Relaxed structures: TiV2Cr

Films of TiV2Cr with (110) faces were cut to different thicknesses. Each has the bulk's composition, and bare surfaces. The in-plane lattice was held at the bulk's, and all atoms relaxed.

TiV2Cr (P4/mmm), relaxed in r2SCAN:
{"group": "P4/mmm", "cell": {"a": 2.943, "c": 6.31}, "sites": [["Cr", "1b", 0, 0, 0.5], ["Ti", "1a", 0, 0, 0], ["V", "2h", 0.5, 0.5, 0.2811]]}

TiV2Cr (P4/mmm), relaxed in PBEsol:
{"group": "P4/mmm", "cell": {"a": 2.922, "c": 6.228}, "sites": [["Cr", "1b", 0, 0, 0.5], ["Ti", "1a", 0, 0, 0], ["V", "2h", 0.5, 0.5, 0.2783]]}

TiV2Cr (P4/mmm), relaxed in r2SCAN+rVV10:
{"group": "P4/mmm", "cell": {"a": 2.937, "c": 6.288}, "sites": [["Cr", "1b", 0, 0, 0.5], ["Ti", "1a", 0, 0, 0], ["V", "2h", 0.5, 0.5, 0.2806]]}

The (110) surface of TiV2Cr (P4/mmm), 4.1 Å film, relaxed in r2SCAN:
8
Lattice="6.3096 0 0 0 4.1625 0 0 0 15.0661" pbc="T T F"
Ti 0 2.081 6.557
Cr 3.155 2.081 6.614
V 1.79 0 6.667
V 4.52 0 6.667
V 1.79 2.081 8.399
V 4.52 2.081 8.399
Ti 0 0 8.51
Cr 3.155 0 8.452

The (110) surface of TiV2Cr (P4/mmm), 4.1 Å film, relaxed in PBEsol:
8
Lattice="6.228 0 0 0 4.1322 0 0 0 15.0661" pbc="T T F"
Ti 0 2.066 6.533
Cr 3.114 2.066 6.629
V 1.745 0 6.662
V 4.483 0 6.662
Cr 3.114 0 8.437
V 1.745 2.066 8.404
V 4.483 2.066 8.404
Ti 0 0 8.533

The (110) surface of TiV2Cr (P4/mmm), 4.1 Å film, relaxed in r2SCAN+rVV10:
8
Lattice="6.2878 0 0 0 4.1529 0 0 0 15.0661" pbc="T T F"
Ti 0 2.076 6.553
Cr 3.144 2.076 6.616
V 1.78 0 6.661
V 4.508 0 6.661
V 1.78 2.076 8.405
V 4.508 2.076 8.405
Ti 0 0 8.513
Cr 3.144 0 8.451

The (110) surface of TiV2Cr (P4/mmm), 6.2 Å film, relaxed in r2SCAN:
12
Lattice="6.3096 0 0 0 4.1625 0 0 0 17.1322" pbc="T T F"
Ti 0 2.081 6.493
V 1.832 0 6.602
V 4.478 0 6.602
Cr 3.155 2.081 6.608
Ti 0 0 8.566
Cr 3.155 0 8.566
V 1.686 2.081 8.566
V 4.623 2.081 8.566
V 1.832 0 10.531
V 4.478 0 10.531
Cr 3.155 2.081 10.524
Ti 0 2.081 10.639

The (110) surface of TiV2Cr (P4/mmm), 6.2 Å film, relaxed in PBEsol:
12
Lattice="6.228 0 0 0 4.1322 0 0 0 17.1322" pbc="T T F"
Ti 0 2.066 6.487
V 1.791 0 6.599
V 4.437 0 6.599
Cr 3.114 2.066 6.625
Ti 0 0 8.566
Cr 3.114 0 8.566
V 1.651 2.066 8.566
V 4.577 2.066 8.566
V 1.791 0 10.533
V 4.437 0 10.533
Cr 3.114 2.066 10.507
Ti 0 2.066 10.645

The (110) surface of TiV2Cr (P4/mmm), 6.2 Å film, relaxed in r2SCAN+rVV10:
12
Lattice="6.2878 0 0 0 4.1529 0 0 0 17.1322" pbc="T T F"
Ti 0 2.076 6.489
V 1.821 0 6.601
V 4.467 0 6.601
Cr 3.144 2.076 6.611
Ti 0 0 8.566
Cr 3.144 0 8.566
V 1.679 2.076 8.566
V 4.609 2.076 8.566
V 1.821 0 10.531
V 4.467 0 10.531
Cr 3.144 2.076 10.521
Ti 0 2.076 10.643

The (110) surface of TiV2Cr (P4/mmm), 8.3 Å film, relaxed in r2SCAN:
16
Lattice="6.3096 0 0 0 4.1625 0 0 0 19.1983" pbc="T T F"
Ti 0 2.081 6.532
Cr 3.155 2.081 6.625
V 1.833 0 6.653
V 4.477 0 6.653
Ti 0 0 8.541
V 1.72 2.081 8.539
V 4.589 2.081 8.539
Cr 3.155 0 8.569
Cr 3.155 2.081 10.63
V 1.72 0 10.659
V 4.589 0 10.659
Ti 0 2.081 10.658
V 1.833 2.081 12.545
V 4.477 2.081 12.545
Cr 3.155 0 12.573
Ti 0 0 12.666

The (110) surface of TiV2Cr (P4/mmm), 8.3 Å film, relaxed in PBEsol:
16
Lattice="6.228 0 0 0 4.1322 0 0 0 19.1983" pbc="T T F"
Ti 0 2.066 6.541
V 1.789 0 6.657
V 4.439 0 6.657
Cr 3.114 2.066 6.65
Ti 0 0 8.544
V 1.687 2.066 8.547
V 4.541 2.066 8.547
Cr 3.114 0 8.575
Cr 3.114 2.066 10.623
V 1.687 0 10.651
V 4.541 0 10.651
Ti 0 2.066 10.654
Cr 3.114 0 12.548
V 1.789 2.066 12.542
V 4.439 2.066 12.542
Ti 0 0 12.657

The (110) surface of TiV2Cr (P4/mmm), 8.3 Å film, relaxed in r2SCAN+rVV10:
16
Lattice="6.2878 0 0 0 4.1529 0 0 0 19.1983" pbc="T T F"
Ti 0 2.076 6.529
Cr 3.144 2.076 6.628
V 1.822 0 6.65
V 4.465 0 6.65
Ti 0 0 8.54
V 1.713 2.076 8.541
V 4.575 2.076 8.541
Cr 3.144 0 8.571
Cr 3.144 2.076 10.627
V 1.713 0 10.657
V 4.575 0 10.657
Ti 0 2.076 10.658
V 1.822 2.076 12.548
V 4.465 2.076 12.548
Cr 3.144 0 12.571
Ti 0 0 12.669
